Relaxed structures: Ta6AlSiC4

One point defect at a time was put into Ta6AlSiC4: Ta vacancy (site 2 of 3); Ta vacancy (site 3 of 3); Al interstitial. The perfect cell has 48 atoms. Its lattice was held, and the atoms relaxed.

Ta6AlSiC4 (P-6m2), relaxed in PBEsol:
{"group": "P-6m2", "cell": {"a": 3.093, "c": 18.597}, "sites": [["Al", "1b", 0, 0, 0.5], ["C", "2h", "1/3", "2/3", 0.1742], ["C", "2i", "2/3", "1/3", 0.3145], ["Si", "1a", 0, 0, 0], ["Ta", "2g", 0, 0, 0.245], ["Ta", "2h", "1/3", "2/3", 0.3806], ["Ta", "2i", "2/3", "1/3", 0.107]]}

A neutral Ta vacancy (site 2 of 3) in Ta6AlSiC4 (P-6m2), 48-atom cell, relaxed in PBEsol:
{"group": "P3m1", "cell": {"a": 6.186, "c": 18.597}, "sites": [["Al", "1b", "1/3", "2/3", 0.503], ["Al", "3d", 0.3197, 0.1598, 0.5035], ["C", "1a", 0, 0, 0.1739], ["C", "1a", 0, 0, 0.8251], ["C", "1c", "2/3", "1/3", 0.315], ["C", "1c", "2/3", "1/3", 0.6833], ["C", "3d", 0.0005, 0.5002, 0.174], ["C", "3d", 0.167, 0.3339, 0.3149], ["C", "3d", 0.1678, 0.3355, 0.6843], ["C", "3d", 0.5008, 0.0015, 0.8253], ["Si", "1b", "1/3", "2/3", 0.9983], ["Si", "3d", 0.3374, 0.1687, 0.9987], ["Ta", "1a", 0, 0, 0.3811], ["Ta", "1b", "1/3", "2/3", 0.2449], ["Ta", "1b", "1/3", "2/3", 0.7608], ["Ta", "1c", "2/3", "1/3", 0.1072], ["Ta", "1c", "2/3", "1/3", 0.8888], ["Ta", "3d", 0.007, 0.5035, 0.6229], ["Ta", "3d", 0.1664, 0.3329, 0.892], ["Ta", "3d", 0.1666, 0.3331, 0.1057], ["Ta", "3d", 0.3304, 0.1652, 0.7521], ["Ta", "3d", 0.3329, 0.1664, 0.2456], ["Ta", "3d", 0.5002, 0.0003, 0.3807]]}

A neutral Ta vacancy (site 3 of 3) in Ta6AlSiC4 (P-6m2), 48-atom cell, relaxed in PBEsol:
{"group": "P3m1", "cell": {"a": 6.186, "c": 18.597}, "sites": [["Al", "1a", 0, 0, 0.4987], ["Al", "3d", 0.0055, 0.5027, 0.4984], ["C", "1b", "1/3", "2/3", 0.314], ["C", "1b", "1/3", "2/3", 0.6856], ["C", "1c", "2/3", "1/3", 0.1744], ["C", "1c", "2/3", "1/3", 0.8261], ["C", "3d", 0.1674, 0.3349, 0.8261], ["C", "3d", 0.1688, 0.3376, 0.1737], ["C", "3d", 0.3336, 0.1668, 0.6855], ["C", "3d", 0.3387, 0.1694, 0.3154], ["Si", "1a", 0, 0, 0.0015], ["Si", "3d", 0.5065, 0.0131, 0.0019], ["Ta", "1a", 0, 0, 0.7546], ["Ta", "1b", "1/3", "2/3", 0.1024], ["Ta", "1b", "1/3", "2/3", 0.896], ["Ta", "1c", "2/3", "1/3", 0.3823], ["Ta", "1c", "2/3", "1/3", 0.6187], ["Ta", "3d", 0.0005, 0.5002, 0.7551], ["Ta", "3d", 0.0016, 0.5008, 0.2442], ["Ta", "3d", 0.1643, 0.3286, 0.377], ["Ta", "3d", 0.1666, 0.3333, 0.6192], ["Ta", "3d", 0.3288, 0.1644, 0.1108], ["Ta", "3d", 0.3326, 0.1663, 0.893]]}

A neutral Al interstitial in Ta6AlSiC4 (P-6m2), 48-atom cell, relaxed in PBEsol:
{"group": "P-6", "cell": {"a": 6.186, "c": 18.597}, "sites": [["Al", "1a", 0, 0, 0], ["Al", "1e", "2/3", "1/3", 0], ["Al", "3j", 0.1062, 0.6712, 0], ["C", "2g", 0, 0, 0.1866], ["C", "2h", "1/3", "2/3", 0.3269], ["C", "6l", 0.3334, 0.1668, 0.3272], ["C", "6l", 0.4997, 0.4949, 0.1873], ["Si", "1f", "2/3", "1/3", 0.5], ["Si", "3k", 0.1661, 0.3322, 0.5], ["Ta", "2g", 0, 0, 0.3932], ["Ta", "2h", "1/3", "2/3", 0.1265], ["Ta", "2i", "2/3", "1/3", 0.2567], ["Ta", "6l", 0.0003, 0.4999, 0.3936], ["Ta", "6l", 0.166, 0.8336, 0.2568], ["Ta", "6l", 0.3338, 0.162, 0.119]]}
